Crystal record: Co5BiO8 (R-3m)

The starting structure is that of Co5SbO8 (R-3m), with Sb replaced by Bi.

VASP relaxed the atoms and the lattice in PBE+U, with PBE PAW potentials (O, Co, Bi), a 520 eV cutoff, Gaussian smearing of 0.05 eV, U = 3.32 eV on Co d and 5×5×5 k-points along the computed cell's own vectors. r2SCAN was run once at that geometry, with no U, from the same starting spins. The spins are collinear and spin–orbit coupling is left out, so no moment has an orbital part. An atom's moment is the part within a sphere round it, so the atoms' moments needn't add up to the cell's. In a test, such moments on V to Ni lay typically 0.2 to 0.4 μB from measured ordered moments. In a test, a search of spin orders like the one below ended with antiparallel spins for three in four known antiferromagnets, and with parallel ones for seven in eight ferromagnets.

Computing times, on virtual CPUs of a shared Intel Xeon server
Method | k-points | Work | Runs | Total CPU time
PBE+U (VASP) | 5×5×5 | 1 cell of 14 atoms, relaxed | 28 | 20 h
r2SCAN (VASP) | 5×5×5 | 1 cell of 14 atoms, fixed geometry | 1 | 18 min
A total includes any relaxation, mostly from another method's geometry, and further runs for band edges, spin states, other properties or references, whose cells and meshes can differ.

In a metal, r2SCAN tends to overstate moments. The PBE+U formation energy is against the pure elements, each relaxed by the same method but with no U on Co. It includes the fitted corrections of Wang et al. (2021) that the Materials Project uses: −0.687 eV for each O and −1.638 eV for each Co. In a test on known compounds, such values lay typically 0.05 eV per atom from measured enthalpies, and over 0.18 in one case of ten. It doesn't show whether the crystal is stable against other compounds.

The crystal is trigonal (R-3m). Its 14-atom cell in extended XYZ format, in Å:
14
Lattice="3.0246 1.7462 5.1324 -3.0246 1.7462 5.1324 0 -3.4925 5.1324" pbc="T T T"
O 0 1.811 8.922
O -1.568 -0.905 8.922
O 1.568 -0.905 8.922
O 0 0 11.731
O 0 0 3.667
O 1.568 0.905 6.475
O -1.568 0.905 6.475
O 0 -1.811 6.475
Co 0 0 9.743
Co 0 -1.746 2.566
Co -1.512 0.873 2.566
Co 1.512 0.873 2.566
Co 0 0 5.654
Bi 0 0 0

Spin moments in μB, in the same order of atoms:
PBE+U: −0.01 −0.01 −0.01 −0.07 −0.07 −0.01 −0.01 −0.01 −2.69 2.57 2.57 2.57 −2.69 −0.03
r2SCAN: −0.02 −0.02 −0.02 0.00 0.00 −0.02 −0.02 −0.02 −2.68 2.53 2.53 2.53 −2.68 −0.04

Net spin moment of the 14-atom cell: PBE+U gives 2.00 μB, r2SCAN gives 2.02 μB
Formation energy: PBE+U gives −1.331 eV/atom
Volume: PBE+U gives 11.62 Å³ per atom

In PBE+U the state given has antiparallel spins that don't cancel, and no gap or one of under 0.1 eV. Its spins started with sizes of 4 μB on Co. The crystal was first relaxed from a start with parallel spins, and two other patterns of signs were then tried at that geometry. The lower lay 60 meV per atom of Co below the first state, so it was relaxed in its turn and is the one given. The first had parallel spins, with a net moment of 14.00 μB for this cell. An order that wasn't tried may lie lower. The relaxation kept the symmetry of the atoms and their starting spins. Any distortions of under 0.02 Å were then averaged out.